Relaxed structures: AgCuSnTe3

One point defect at a time was put into AgCuSnTe3: Te-on-Sn antisite; H interstitial. The perfect cell has 24 atoms. Its lattice was held, and the atoms relaxed.

AgCuSnTe3 (P21/m), relaxed in r2SCAN:
{"group": "P2_1/m", "cell": {"a": 8.382, "b": 4.315, "c": 8.863, "beta": 93.91}, "sites": [["Ag", "2e", 0.1412, 0.25, 0.666], ["Cu", "2e", 0.4223, 0.75, 0.9919], ["Sn", "2e", 0.3575, 0.75, 0.3246], ["Te", "2e", 0.0974, 0.25, 0.3396], ["Te", "2e", 0.2522, 0.25, 0.9869], ["Te", "2e", 0.3839, 0.75, 0.6634]]}

A neutral Te-on-Sn antisite in AgCuSnTe3 (P21/m), 24-atom cell, relaxed in r2SCAN:
24
Lattice="0 8.6295 0 -8.3734 4.3148 -0.3724 0.2112 -4.3148 8.8606" pbc="T T T"
Te -6.23 3.236 -0.085
Te -6.214 7.551 -0.104
Cu -3.518 7.551 0.009
Ag -7.126 3.236 2.613
Ag -7.128 7.551 2.626
Sn -2.938 3.236 2.656
Te -5.111 5.396 2.839
Te -3 7.551 2.757
Te -5.111 9.706 2.839
Te -0.775 1.089 2.958
Te -0.775 5.383 2.958
Te -7.379 3.236 5.436
Te -7.404 7.551 5.452
Te -3.071 3.236 5.619
Sn -5.255 1.101 5.807
Ag -1.062 1.099 5.803
Sn -5.255 5.371 5.807
Ag -1.062 5.374 5.803
Te -3.027 -1.079 5.851
Cu -4.599 1.08 8.637
Te -1.897 1.081 8.571
Cu -4.599 5.392 8.637
Te -1.897 5.391 8.571
Cu -3.305 -1.079 8.661

A neutral Te-on-Sn antisite in AgCuSnTe3 (P21/m), 24-atom cell, relaxed in PBEsol:
24
Lattice="0 8.5874 0 -8.2321 4.2937 -0.1969 0.0331 -4.2937 8.6093" pbc="T T T"
Te -6.2 3.22 -0.06
Te -6.189 7.514 -0.077
Cu -4.763 5.368 -0.042
Cu -3.463 7.514 -0.047
Cu -4.763 9.66 -0.042
Ag -7.135 3.22 2.632
Sn -2.996 3.22 2.633
Ag -7.122 7.514 2.647
Te -5.166 5.362 2.747
Te -3.049 7.514 2.7
Te -5.166 9.666 2.747
Te -0.804 1.084 2.896
Te -0.804 5.357 2.896
Te -7.353 3.22 5.473
Te -7.381 7.514 5.485
Te -3.043 3.22 5.628
Te -3.011 -1.073 5.722
Ag -1.075 1.081 5.734
Ag -1.075 5.359 5.734
Sn -5.194 1.086 5.789
Sn -5.194 5.355 5.789
Te -2.014 1.059 8.443
Te -2.014 5.381 8.443
Cu -3.447 -1.073 8.472

A neutral H interstitial in AgCuSnTe3 (P21/m), 24-atom cell, relaxed in r2SCAN:
25
Lattice="0 8.6295 0 -8.3734 4.3148 -0.3724 0.2112 -4.3148 8.8606" pbc="T T T"
H -1.422 1.079 1.077
Sn -2.708 3.329 2.588
Te -4.971 5.393 2.57
Sn -2.708 7.458 2.588
Te -5.024 9.708 2.586
Ag -6.978 3.232 2.698
Ag -6.978 7.555 2.698
Te -0.522 5.393 3.067
Te -0.46 1.079 3.166
Te -2.939 -1.079 5.544
Te -2.939 3.237 5.544
Sn -5.011 5.393 5.536
Sn -4.996 1.079 5.575
Te -7.264 3.261 5.834
Ag -0.748 5.393 5.838
Te -7.264 7.526 5.834
Ag -0.889 1.079 5.984
Cu -3.447 -1.072 8.31
Cu -3.447 3.229 8.31
Te -2.037 5.393 8.404
Cu -4.694 1.079 8.519
Te -6.143 3.233 8.515
Te -6.143 7.554 8.515
Te -2.03 1.079 8.601
Cu -4.735 5.393 8.629

A neutral H interstitial in AgCuSnTe3 (P21/m), 24-atom cell, relaxed in PBEsol:
25
Lattice="0 8.5874 0 -8.2321 4.2937 -0.1969 0.0331 -4.2937 8.6093" pbc="T T T"
Cu -4.795 9.661 -0.112
H -1.165 1.073 1.124
Sn -2.867 3.219 2.537
Sn -2.867 7.515 2.537
Te -5.011 5.367 2.618
Te -5.075 9.661 2.624
Ag -6.996 3.216 2.656
Ag -6.996 7.518 2.656
Te -0.679 5.367 2.812
Te -0.591 1.073 3.071
Te -2.98 -1.055 5.513
Te -2.98 3.202 5.513
Te -7.294 3.219 5.574
Ag -0.94 5.367 5.588
Te -7.294 7.515 5.574
Sn -5.081 1.073 5.674
Sn -5.072 5.367 5.658
Ag -0.986 1.073 5.849
Te -2.068 5.367 8.178
Cu -3.448 -1.064 8.306
Cu -3.448 3.211 8.306
Te -2.009 1.073 8.433
Te -6.16 3.209 8.427
Te -6.16 7.525 8.427
Cu -4.719 1.073 8.476
